Relaxed structures: ZrCoSi

In ZrCoSi, one Si atom in 8 was replaced by Al or Ga. All runs used one cell of 24 atoms, in which the atoms and the lattice relaxed.

ZrCoSi (Pnma), relaxed in SG4 (VASP):
{"group": "Pnma", "cell": {"a": 6.412, "b": 3.823, "c": 7.045}, "sites": [["Co", "4c", 0.1441, 0.25, 0.569], ["Si", "4c", 0.2168, 0.75, 0.3959], ["Zr", "4c", 0.006, 0.25, 0.1939]]}

Al substituting for Si in ZrCoSi (Pnma), 1 in 8, relaxed in r2SCAN (our DFT code):
24
Lattice="-6.4764 3.8759 -0.0074 6.4764 3.8759 0.0074 -0.0081 3.8759 -7.0635" pbc="T T T"
Co -2.34 8.721 -6.603
Co 4.156 8.721 -6.578
Si 1.846 4.845 -6.332
Si 1.808 8.721 -6.342
Zr -0.017 6.742 -5.688
Zr -0.017 10.7 -5.688
Zr -3.28 6.738 -4.941
Zr 3.197 6.827 -4.933
Al -1.384 8.721 -4.257
Si -1.404 4.845 -4.244
Co 0.925 4.845 -4.017
Co 0.987 8.721 -4.029
Co -0.922 2.942 -3.016
Co -0.922 6.747 -3.016
Si 1.391 2.907 -2.812
Si 1.391 6.783 -2.812
Zr -3.216 4.845 -2.152
Zr 3.224 4.845 -2.106
Zr 0.021 0.969 -1.389
Zr 0.012 4.845 -1.367
Si -1.845 2.909 -0.723
Si -1.845 6.78 -0.723
Co -4.169 2.905 -0.5
Co 2.308 2.909 -0.492

Al substituting for Si in ZrCoSi (Pnma), 1 in 8, relaxed in PBEsol (our DFT code):
24
Lattice="-6.4356 3.8545 -0.0075 6.4356 3.8545 0.0075 -0.0082 3.8545 -7.0244" pbc="T T T"
Co -2.315 8.673 -6.567
Co 4.14 8.673 -6.536
Si 1.836 4.818 -6.288
Si 1.8 8.673 -6.3
Zr -0.02 6.705 -5.669
Zr -0.02 10.64 -5.669
Zr -3.263 6.702 -4.902
Zr 3.173 6.789 -4.894
Si -1.394 4.818 -4.233
Al -1.374 8.673 -4.241
Co 0.929 4.818 -3.997
Co 0.993 8.673 -4.008
Co -0.926 2.929 -2.998
Co -0.926 6.707 -2.998
Si 1.381 2.891 -2.787
Si 1.381 6.745 -2.787
Zr -3.193 4.818 -2.151
Zr 3.206 4.818 -2.106
Zr 0.025 0.964 -1.371
Zr 0.014 4.818 -1.348
Si -1.836 2.891 -0.727
Si -1.836 6.745 -0.727
Co -4.154 2.889 -0.499
Co 2.282 2.893 -0.491

Al substituting for Si in ZrCoSi (Pnma), 1 in 8, relaxed in SG4 (VASP):
24
Lattice="-6.4363 3.8561 -0.0074 6.4363 3.8561 0.0074 -0.008 3.8561 -7.0279" pbc="T T T"
Co -2.314 8.676 -6.57
Co 4.142 8.676 -6.541
Si 1.836 4.82 -6.29
Si 1.799 8.676 -6.303
Zr -0.02 6.707 -5.672
Zr -0.02 10.646 -5.672
Zr -3.264 6.705 -4.904
Zr 3.172 6.792 -4.897
Si -1.395 4.82 -4.237
Al -1.374 8.676 -4.242
Co 0.931 4.82 -3.998
Co 0.993 8.676 -4.009
Co -0.928 2.93 -3.001
Co -0.928 6.711 -3.001
Si 1.382 2.892 -2.788
Si 1.382 6.748 -2.788
Zr -3.192 4.82 -2.152
Zr 3.207 4.82 -2.106
Zr 0.026 0.964 -1.371
Zr 0.015 4.82 -1.349
Si -1.835 2.893 -0.728
Si -1.835 6.748 -0.728
Co -4.156 2.891 -0.498
Co 2.281 2.894 -0.491

Al substituting for Si in ZrCoSi (Pnma), 1 in 8, relaxed in HSEsol (our DFT code):
24
Lattice="-6.4216 3.8376 -0.0078 6.4216 3.8376 0.0078 -0.0086 3.8376 -6.9772" pbc="T T T"
Co -2.347 8.635 -6.52
Co 4.084 8.635 -6.504
Si 1.82 4.797 -6.262
Si 1.771 8.635 -6.266
Zr -0.016 6.667 -5.6
Zr -0.016 10.602 -5.6
Zr -3.25 6.664 -4.901
Zr 3.172 6.768 -4.893
Si -1.401 4.797 -4.175
Al -1.38 8.635 -4.202
Co 0.89 4.797 -3.963
Co 0.939 8.635 -3.982
Co -0.884 2.909 -2.986
Co -0.884 6.685 -2.986
Si 1.393 2.874 -2.788
Si 1.393 6.72 -2.788
Zr -3.191 4.797 -2.109
Zr 3.194 4.797 -2.061
Zr 0.022 0.959 -1.385
Zr 0.012 4.797 -1.368
Si -1.818 2.884 -0.709
Si -1.818 6.71 -0.709
Co -4.104 2.874 -0.489
Co 2.317 2.883 -0.481

Al substituting for Si in ZrCoSi (Pnma), 1 in 8, relaxed in HSE06 (our DFT code):
24
Lattice="-6.4611 3.8633 -0.0069 6.4611 3.8633 0.0069 -0.0076 3.8633 -7.0325" pbc="T T T"
Co -2.362 8.692 -6.571
Co 4.108 8.692 -6.56
Si 1.829 4.829 -6.313
Si 1.778 8.692 -6.316
Zr -0.018 6.711 -5.642
Zr -0.018 10.674 -5.642
Zr -3.272 6.707 -4.941
Zr 3.189 6.815 -4.934
Si -1.414 4.829 -4.208
Al -1.392 8.692 -4.235
Co 0.894 4.829 -3.992
Co 0.943 8.692 -4.013
Co -0.888 2.928 -3.011
Co -0.888 6.73 -3.011
Si 1.406 2.892 -2.809
Si 1.406 6.766 -2.809
Zr -3.206 4.829 -2.125
Zr 3.216 4.829 -2.074
Zr 0.024 0.966 -1.399
Zr 0.015 4.829 -1.381
Si -1.825 2.904 -0.714
Si -1.825 6.754 -0.714
Co -4.127 2.893 -0.491
Co 2.334 2.902 -0.485

Ga substituting for Si in ZrCoSi (Pnma), 1 in 8, relaxed in r2SCAN (our DFT code):
24
Lattice="-6.4667 3.8711 -0.0048 6.4667 3.8711 0.0048 -0.0053 3.8711 -7.0678" pbc="T T T"
Co -2.341 8.71 -6.627
Co 4.153 8.71 -6.581
Si 1.814 8.71 -6.354
Si 1.834 4.839 -6.335
Zr -0.02 6.76 -5.676
Zr -0.02 10.66 -5.676
Zr -3.273 6.737 -4.939
Zr 3.194 6.812 -4.934
Si -1.395 4.839 -4.254
Ga -1.416 8.71 -4.262
Co 0.928 4.839 -4.027
Co 0.985 8.71 -4.035
Co -0.917 2.945 -3.008
Co -0.917 6.732 -3.008
Si 1.397 2.904 -2.811
Si 1.397 6.773 -2.811
Zr -3.204 4.839 -2.158
Zr 3.23 4.839 -2.118
Zr 0.025 0.968 -1.393
Zr 0.016 4.839 -1.375
Si -1.84 2.904 -0.722
Si -1.84 6.774 -0.722
Co -4.16 2.903 -0.495
Co 2.307 2.904 -0.49

Ga substituting for Si in ZrCoSi (Pnma), 1 in 8, relaxed in PBEsol (our DFT code):
24
Lattice="-6.4245 3.8492 -0.0041 6.4245 3.8492 0.0041 -0.0044 3.8492 -7.0303" pbc="T T T"
Co -2.315 8.661 -6.589
Co 4.138 8.661 -6.543
Si 1.823 4.811 -6.293
Si 1.809 8.661 -6.314
Zr -0.023 6.724 -5.657
Zr -0.023 10.597 -5.657
Zr -3.254 6.702 -4.9
Zr 3.171 6.77 -4.896
Si -1.385 4.811 -4.244
Ga -1.405 8.661 -4.246
Co 0.932 4.811 -4.007
Co 0.988 8.661 -4.015
Co -0.923 2.93 -2.991
Co -0.923 6.693 -2.991
Si 1.387 2.889 -2.787
Si 1.387 6.734 -2.787
Zr -3.179 4.811 -2.158
Zr 3.215 4.811 -2.12
Zr 0.028 0.962 -1.377
Zr 0.02 4.811 -1.357
Si -1.829 2.886 -0.725
Si -1.829 6.737 -0.725
Co -4.144 2.887 -0.494
Co 2.281 2.887 -0.49

Ga substituting for Si in ZrCoSi (Pnma), 1 in 8, relaxed in SG4 (VASP):
24
Lattice="-6.4257 3.8509 -0.0043 6.4257 3.8509 0.0043 -0.0047 3.8509 -7.0329" pbc="T T T"
Co -2.313 8.665 -6.591
Co 4.141 8.665 -6.547
Si 1.823 4.814 -6.295
Si 1.808 8.665 -6.315
Zr -0.024 6.726 -5.66
Zr -0.024 10.604 -5.66
Zr -3.255 6.705 -4.903
Zr 3.17 6.774 -4.898
Si -1.387 4.814 -4.246
Ga -1.404 8.665 -4.247
Co 0.933 4.814 -4.007
Co 0.988 8.665 -4.016
Co -0.925 2.931 -2.994
Co -0.925 6.696 -2.994
Si 1.387 2.89 -2.788
Si 1.387 6.738 -2.788
Zr -3.179 4.814 -2.158
Zr 3.216 4.814 -2.12
Zr 0.029 0.963 -1.376
Zr 0.021 4.814 -1.357
Si -1.829 2.888 -0.726
Si -1.829 6.74 -0.726
Co -4.146 2.888 -0.493
Co 2.279 2.888 -0.489

Ga substituting for Si in ZrCoSi (Pnma), 1 in 8, relaxed in HSEsol (our DFT code):
24
Lattice="-6.413 3.8333 -0.005 6.413 3.8333 0.005 -0.0055 3.8333 -6.9811" pbc="T T T"
Co -2.35 8.625 -6.543
Co 4.082 8.625 -6.503
Si 1.807 4.792 -6.268
Si 1.779 8.625 -6.28
Zr -0.018 6.691 -5.589
Zr -0.018 10.559 -5.589
Zr -3.244 6.667 -4.898
Zr 3.169 6.749 -4.893
Si -1.39 4.792 -4.191
Ga -1.413 8.625 -4.202
Co 0.894 4.792 -3.975
Co 0.941 8.625 -3.986
Co -0.879 2.916 -2.978
Co -0.879 6.667 -2.978
Si 1.399 2.873 -2.785
Si 1.399 6.71 -2.785
Zr -3.179 4.792 -2.114
Zr 3.2 4.792 -2.073
Zr 0.023 0.958 -1.392
Zr 0.014 4.792 -1.375
Si -1.813 2.878 -0.705
Si -1.813 6.705 -0.705
Co -4.095 2.872 -0.484
Co 2.318 2.878 -0.479

Ga substituting for Si in ZrCoSi (Pnma), 1 in 8, relaxed in HSE06 (our DFT code):
24
Lattice="-6.4541 3.8597 -0.0052 6.4541 3.8597 0.0052 -0.0057 3.8597 -7.0369" pbc="T T T"
Co -2.368 8.684 -6.598
Co 4.106 8.684 -6.558
Si 1.815 4.825 -6.319
Si 1.783 8.684 -6.33
Zr -0.02 6.733 -5.633
Zr -0.02 10.635 -5.633
Zr -3.269 6.71 -4.941
Zr 3.185 6.799 -4.936
Si -1.404 4.825 -4.224
Ga -1.426 8.684 -4.236
Co 0.898 4.825 -4.004
Co 0.946 8.684 -4.017
Co -0.882 2.937 -3.002
Co -0.882 6.712 -3.002
Si 1.412 2.892 -2.807
Si 1.412 6.757 -2.807
Zr -3.196 4.825 -2.13
Zr 3.221 4.825 -2.083
Zr 0.026 0.965 -1.405
Zr 0.017 4.825 -1.388
Si -1.82 2.898 -0.711
Si -1.82 6.751 -0.711
Co -4.119 2.891 -0.488
Co 2.336 2.898 -0.483
